Computed properties of ZrWN2 (Pmm2)

This crystal was derived from NbWN2 (Pmm2; itself made from WN by substitution) by replacing Nb by Zr.

How was it computed?
VASP relaxed the cell in LDA, with PBE PAW potentials (N, Zr_sv, W_sv), a 520 eV cutoff, Gaussian smearing of 0.1 eV. A copy was also relaxed with the machine-learned potential SevenNet-l3i5.

Computing times, on virtual CPUs of a shared server
Method | k-points | One run
LDA (VASP) | 13×13×8 | 1.9 min on 1 CPU
r2SCAN (VASP) | 13×13×8 | 7.4 min on 1 CPU
SevenNet-l3i5 | n/a | under 1 s on 1 CPU
One run is the wall time to compute the 4-atom cell from scratch, at fixed geometry with those k-points, plus any analysis of its bands, orbitals and charges, which differs between methods.

The density of states is a broadened average over interpolated bands, and can be 20% or more from the value at the Fermi level itself.

Where are the atoms?
The crystal is orthorhombic (Pmm2). Its primitive cell in extended XYZ format, in Å:
4
Lattice="2.9335 0 0 0 0 2.8613 0 -5.1334 0" pbc="T T T"
N 1.467 -4.183 0
N 0 -1.777 0
Zr 0 -0.002 1.431
W 1.467 -2.594 1.431

What does the calculation predict?
Property | LDA | SevenNet-l3i5
Formation energy (eV/atom) | −1.354 | −0.772
Volume per atom (Å³) | 10.77 | 11.34
Bulk modulus (GPa) | 343 | 290
Density of states at E_F (states/eV per atom) | 0.08 | n/a
Shear modulus (GPa) | 227 | 99
Highest phonon at Γ (cm⁻¹) | 609 | 536

It has no band gap in LDA, and the states at the Fermi level are mainly W d and Zr d.

What is known of its stability?
At 0 K, LDA finds no imaginary vibration at the zone centre.